Relaxed structures: AuInSn

In AuInSn at 4 GPa, every Au atom was replaced by Ni, Pd or Ag. Each began in the structure of AuInSn, and the atoms and the lattice relaxed at 4 GPa within its symmetry.

AuInSn (P4mm), at 4 GPa, relaxed in r2SCAN (VASP) (doubtful: the k-mesh, or the interpolation on it, may be too coarse):
{"group": "P4mm", "cell": {"a": 3.262, "c": 12.345}, "sites": [["Au", "1b", 0.5, 0.5, 0.5069], ["Au", "1b", 0.5, 0.5, 0.8303], ["In", "1a", 0, 0, 0.9744], ["In", "1b", 0.5, 0.5, 0.1627], ["Sn", "1a", 0, 0, 0.3573], ["Sn", "1a", 0, 0, 0.6683]]}

AuInSn (P4mm), at 4 GPa, relaxed in PBEsol (VASP) (doubtful: the k-mesh, or the interpolation on it, may be too coarse):
{"group": "P4mm", "cell": {"a": 3.24, "c": 12.188}, "sites": [["Au", "1b", 0.5, 0.5, 0.5076], ["Au", "1b", 0.5, 0.5, 0.8293], ["In", "1a", 0, 0, 0.9747], ["In", "1b", 0.5, 0.5, 0.1628], ["Sn", "1a", 0, 0, 0.3572], ["Sn", "1a", 0, 0, 0.6685]]}

NiInSn (P4mm), at 4 GPa, relaxed in r2SCAN (VASP):
{"group": "P4mm", "cell": {"a": 3.101, "c": 11.491}, "sites": [["In", "1a", 0, 0, 0.9428], ["In", "1b", 0.5, 0.5, 0.1593], ["Ni", "1b", 0.5, 0.5, 0.5375], ["Ni", "1b", 0.5, 0.5, 0.7979], ["Sn", "1a", 0, 0, 0.3929], ["Sn", "1a", 0, 0, 0.6695]]}

NiInSn (P4mm), at 4 GPa, relaxed in PBEsol (VASP):
{"group": "P4mm", "cell": {"a": 3.088, "c": 11.352}, "sites": [["In", "1a", 0, 0, 0.9452], ["In", "1b", 0.5, 0.5, 0.1606], ["Ni", "1b", 0.5, 0.5, 0.5359], ["Ni", "1b", 0.5, 0.5, 0.7992], ["Sn", "1a", 0, 0, 0.3898], ["Sn", "1a", 0, 0, 0.6694]]}

PdInSn (P4mm), at 4 GPa, relaxed in r2SCAN (VASP):
{"group": "P4mm", "cell": {"a": 3.213, "c": 11.711}, "sites": [["In", "1a", 0, 0, 0.9587], ["In", "1b", 0.5, 0.5, 0.1604], ["Pd", "1b", 0.5, 0.5, 0.5244], ["Pd", "1b", 0.5, 0.5, 0.8121], ["Sn", "1a", 0, 0, 0.3753], ["Sn", "1a", 0, 0, 0.669]]}

PdInSn (P4mm), at 4 GPa, relaxed in PBEsol (VASP):
{"group": "P4mm", "cell": {"a": 3.198, "c": 11.545}, "sites": [["In", "1a", 0, 0, 0.9599], ["In", "1b", 0.5, 0.5, 0.1608], ["Pd", "1b", 0.5, 0.5, 0.5238], ["Pd", "1b", 0.5, 0.5, 0.8128], ["Sn", "1a", 0, 0, 0.3737], ["Sn", "1a", 0, 0, 0.669]]}

AgInSn (P4mm), at 4 GPa, relaxed in r2SCAN (VASP) (doubtful: the k-mesh, or the interpolation on it, may be too coarse):
{"group": "P4mm", "cell": {"a": 3.152, "c": 13.182}, "sites": [["Ag", "1b", 0.5, 0.5, 0.5092], ["Ag", "1b", 0.5, 0.5, 0.8284], ["In", "1a", 0, 0, 0.9762], ["In", "1b", 0.5, 0.5, 0.1628], ["Sn", "1a", 0, 0, 0.3547], ["Sn", "1a", 0, 0, 0.6687]]}

AgInSn (P4mm), at 4 GPa, relaxed in PBEsol (VASP) (doubtful: the k-mesh, or the interpolation on it, may be too coarse):
{"group": "P4mm", "cell": {"a": 3.131, "c": 12.975}, "sites": [["Ag", "1b", 0.5, 0.5, 0.5096], ["Ag", "1b", 0.5, 0.5, 0.8276], ["In", "1a", 0, 0, 0.9756], ["In", "1b", 0.5, 0.5, 0.1629], ["Sn", "1a", 0, 0, 0.3556], ["Sn", "1a", 0, 0, 0.6687]]}
